Magnetic moments of V4Mn3Fe5 (P63/mmc)

The starting structure is that of HfFe2 (P63/mmc), with Hf replaced by V, and the Fe on one of its sites replaced by Mn.

Method
VASP relaxed the atoms and the lattice in PBE, with PBE PAW potentials (V_pv, Mn_pv, Fe_pv), a 520 eV cutoff, Gaussian smearing of 0.1 eV and 7×7×2 k-points along the computed cell's own vectors. The spins are collinear and spin–orbit coupling is left out, so no moment has an orbital part. An atom's moment is the part within a sphere round it, so the atoms' moments needn't add up to the cell's. In a test, such moments on V to Ni lay typically 0.2 to 0.4 μB from measured ordered moments. In a test, a search of spin orders like the one below ended with antiparallel spins for three in four known antiferromagnets, and with parallel ones for seven in eight ferromagnets.

Computing times, on virtual CPUs of a shared Intel Xeon server
Method | k-points | Work | Runs | Total CPU time
PBE (VASP) | 7×7×2 | 1 cell of 24 atoms, relaxed | 4 | 11 h
A total includes any relaxation, mostly from another method's geometry, and further runs for band edges, spin states, other properties or references, whose cells and meshes can differ.

The PBE formation energy is against the pure elements, each relaxed by the same method, and has no fitted corrections. In a test on known compounds, such values lay typically 0.05 eV per atom from measured enthalpies, and over 0.18 in one case of ten. It doesn't show whether the crystal is stable against other compounds.

Results
Net spin moment of the 24-atom cell: PBE gives 2.04 μB
Formation energy: PBE gives −0.070 eV/atom
Volume: PBE gives 11.66 Å³ per atom

In PBE the state given has antiparallel spins that don't cancel, and no gap or one of under 0.1 eV. Its spins started with sizes of 2.5 μB on V, 4 μB on Mn and 3 μB on Fe. The crystal was first relaxed from a start with parallel spins, and two other patterns of signs were then tried at that geometry. The first state is the one given. The nearest other had antiparallel spins that cancel, and lay 8 meV per atom of Fe above it. So small a difference leaves the true order open. The relaxation kept the symmetry of the atoms and their starting spins. Any distortions of under 0.02 Å were then averaged out.

Structure
The crystal is hexagonal, P63/mmc (No. 194), with a = 4.600 Å, c = 15.267 Å. These and the sites are of the conventional cell, and the computed one has 24 atoms.

Element | Site | Position | Spin moment in PBE (μB)
V | 4e | 0, 0, 0.0923 | 0.08
V | 4f | 2/3, 1/3, 0.1574 | 0.24
Mn | 6g | 0, 1/2, 0 | 0.19
Fe | 4f | 1/3, 2/3, 0.1277 | 1.06
Fe | 6h | 0.1611, 0.3223, 1/4 | −0.80